Relaxed structures: ReAlSi

In ReAlSi, every Si atom was replaced by Sn or Pb. Each began in the structure of ReAlSi, and the atoms and the lattice relaxed within its symmetry.

ReAlSi (I4mm), relaxed in r2SCAN (VASP):
{"group": "I4mm", "cell": {"a": 3.175, "c": 8.017}, "sites": [["Al", "2a", 0, 0, 0.674], ["Re", "2a", 0, 0, 0.0002], ["Si", "2a", 0, 0, 0.3479]]}

ReAlSi (I4mm), relaxed in WC (ABINIT):
{"group": "I4mm", "cell": {"a": 3.175, "c": 8.038}, "sites": [["Al", "2a", 0, 0, 0.6741], ["Re", "2a", 0, 0, 0.9998], ["Si", "2a", 0, 0, 0.3482]]}

ReAlSi (I4mm), relaxed in SCAN (GPAW):
{"group": "I4mm", "cell": {"a": 3.157, "c": 8.014}, "sites": [["Al", "2a", 0, 0, 0.6738], ["Re", "2a", 0, 0, 0.9999], ["Si", "2a", 0, 0, 0.3484]]}

ReAlSi (I4mm), relaxed in LDA (SIESTA):
{"group": "I4mm", "cell": {"a": 3.153, "c": 7.987}, "sites": [["Al", "2a", 0, 0, 0.6744], ["Re", "2a", 0, 0, 0.0003], ["Si", "2a", 0, 0, 0.3474]]}

ReAlSn (I4mm), relaxed in r2SCAN (VASP):
{"group": "I4mm", "cell": {"a": 3.374, "c": 8.633}, "sites": [["Al", "2a", 0, 0, 0.6619], ["Re", "2a", 0, 0, 0.0166], ["Sn", "2a", 0, 0, 0.3436]]}

ReAlSn (I4mm), relaxed in WC (ABINIT):
{"group": "I4mm", "cell": {"a": 3.371, "c": 8.633}, "sites": [["Al", "2a", 0, 0, 0.6623], ["Re", "2a", 0, 0, 0.0162], ["Sn", "2a", 0, 0, 0.3436]]}

ReAlSn (I4mm), relaxed in SCAN (GPAW):
{"group": "I4mm", "cell": {"a": 3.358, "c": 8.579}, "sites": [["Al", "2a", 0, 0, 0.6622], ["Re", "2a", 0, 0, 0.0159], ["Sn", "2a", 0, 0, 0.3441]]}

ReAlSn (I4mm), relaxed in LDA (SIESTA):
{"group": "I4mm", "cell": {"a": 3.346, "c": 8.598}, "sites": [["Al", "2a", 0, 0, 0.6622], ["Re", "2a", 0, 0, 0.0168], ["Sn", "2a", 0, 0, 0.3432]]}

ReAlPb (I4mm), relaxed in r2SCAN (VASP):
{"group": "I4mm", "cell": {"a": 3.401, "c": 9.136}, "sites": [["Al", "2a", 0, 0, 0.6502], ["Pb", "2a", 0, 0, 0.3436], ["Re", "2a", 0, 0, 0.0283]]}

ReAlPb (I4mm), relaxed in WC (ABINIT):
{"group": "I4mm", "cell": {"a": 3.394, "c": 9.17}, "sites": [["Al", "2a", 0, 0, 0.6501], ["Pb", "2a", 0, 0, 0.3437], ["Re", "2a", 0, 0, 0.0283]]}

ReAlPb (I4mm), relaxed in LDA (SIESTA):
{"group": "I4mm", "cell": {"a": 3.366, "c": 9.144}, "sites": [["Al", "2a", 0, 0, 0.6499], ["Pb", "2a", 0, 0, 0.3432], ["Re", "2a", 0, 0, 0.029]]}
